Hexagonal LaRh5 from first principles

This crystal was derived from LaCo5 (P6/mmm) by replacing Co by Rh.

PBEsol: plane-wave DFT (VASP), gave the structure
PET-OMat-S: machine-learned potential, relaxed for itself
LAK: meta-GGA DFT (VASP), at the PBEsol geometry

Computing times, on virtual CPUs of a shared Intel Xeon server
Method | k-points | One run
PBEsol (VASP) | 8×8×9 | 2.6 min on 1 CPU
LAK (VASP) | 8×8×9 | 6.3 min on 2 CPUs
PET-OMat-S | n/a | under 1 s on 1 CPU
One run is the wall time to compute the 6-atom cell from scratch, at fixed geometry with those k-points, plus any analysis of its bands, orbitals and charges, which differs between methods.

A machine-learned potential finds that this structure, once disturbed, distorts and gains at least 16 meV per atom. The density of states is a broadened average over interpolated bands, and can be 20% or more from the value at the Fermi level itself.

data_LaRh5
_symmetry_space_group_name_H-M 'P6/mmm'
_symmetry_Int_Tables_number 191
_cell_length_a 5.225
_cell_length_b 5.225
_cell_length_c 4.286
_cell_angle_alpha 90
_cell_angle_beta 90
_cell_angle_gamma 120
loop_
_atom_site_label
_atom_site_fract_x
_atom_site_fract_y
_atom_site_fract_z
Rh1 0.3333 0.6667 0
Rh2 0 0.5 0.5
La1 0 0 0

At 0 K, PET-OMat-S finds it unstable, with imaginary vibration in a supercell of 48 atoms (down to 60i cm⁻¹).

Method | Formation energy (eV/atom) | Volume per atom (Å³) | Bulk modulus (GPa) | Density of states at E_F (states/eV per atom)
PBEsol | −0.262 | 16.89 | n/a | 1.22
PET-OMat-S | −0.305 | 17.63 | 160 | n/a
LAK | n/a | n/a | n/a | 1.03

It has no band gap in PBEsol, and the states at the Fermi level are mainly Rh d. Local-orbital vdW-DF2 in the program SIESTA disagrees on the volume per atom, giving 19.39 Å³.